Relaxed structures: Ti3In

The outermost plane of In on both faces of a (10-10) film of Ti3In was replaced by Al, Sn or Bi. The film has 16 atoms in its cell. They relaxed, at the in-plane lattice that an earlier step gave it.

A (10-10) film of Ti3In, about 10 Å thick, relaxed in PBEsol:
16
Lattice="5.8365 0 0 0 4.7338 0 0 0 21.4251" pbc="T T F"
In 0 3.55 6.448
Ti 2.918 3.55 6.556
Ti 1.53 1.183 7.375
Ti 4.307 1.183 7.375
Ti 1.508 3.55 9.039
Ti 4.329 3.55 9.039
In 0 1.183 9.828
Ti 2.918 1.183 9.879
Ti 0 3.55 11.546
In 2.918 3.55 11.597
Ti 1.411 1.183 12.387
Ti 4.426 1.183 12.387
Ti 1.388 3.55 14.05
Ti 4.448 3.55 14.05
Ti 0 1.183 14.869
In 2.918 1.183 14.977

A (10-10) film of Ti3In, about 10 Å thick, with Al for the outermost In, spin-polarized, relaxed in PBEsol:
16
Lattice="5.8365 0 0 0 4.7338 0 0 0 21.5303" pbc="T T F"
Al 0 3.55 6.656
Ti 2.918 3.55 6.682
Ti 1.442 1.183 7.443
Ti 4.394 1.183 7.443
Ti 1.451 3.55 9.03
Ti 4.385 3.55 9.03
Ti 2.918 1.183 9.85
In 0 1.183 9.955
In 2.918 3.55 11.576
Ti 0 3.55 11.68
Ti 1.467 1.183 12.501
Ti 4.369 1.183 12.501
Ti 1.476 3.55 14.088
Ti 4.361 3.55 14.088
Ti 0 1.183 14.848
Al 2.918 1.183 14.874

A (10-10) film of Ti3In, about 10 Å thick, with Sn for the outermost In, spin-polarized, relaxed in PBEsol:
16
Lattice="5.8365 0 0 0 4.7338 0 0 0 21.5303" pbc="T T F"
Sn 0 3.55 6.47
Ti 2.918 3.55 6.753
Ti 1.434 1.183 7.422
Ti 4.402 1.183 7.422
Ti 1.444 3.55 9.086
Ti 4.393 3.55 9.086
Ti 2.918 1.183 9.839
In 0 1.183 9.941
In 2.918 3.55 11.59
Ti 0 3.55 11.691
Ti 1.474 1.183 12.444
Ti 4.362 1.183 12.444
Ti 1.484 3.55 14.108
Ti 4.353 3.55 14.108
Ti 0 1.183 14.777
Sn 2.918 1.183 15.06

A (10-10) film of Ti3In, about 10 Å thick, with Bi for the outermost In, spin-polarized, relaxed in PBEsol:
16
Lattice="5.8365 0 0 0 4.7338 0 0 0 21.5303" pbc="T T F"
Bi 0 3.55 6.298
Ti 2.918 3.55 6.816
Ti 1.446 1.183 7.475
Ti 4.391 1.183 7.475
Ti 1.412 3.55 9.052
Ti 4.424 3.55 9.052
Ti 2.918 1.183 9.853
In 0 1.183 9.975
In 2.918 3.55 11.556
Ti 0 3.55 11.678
Ti 1.506 1.183 12.479
Ti 4.33 1.183 12.479
Ti 1.472 3.55 14.056
Ti 4.364 3.55 14.056
Ti 0 1.183 14.714
Bi 2.918 1.183 15.232
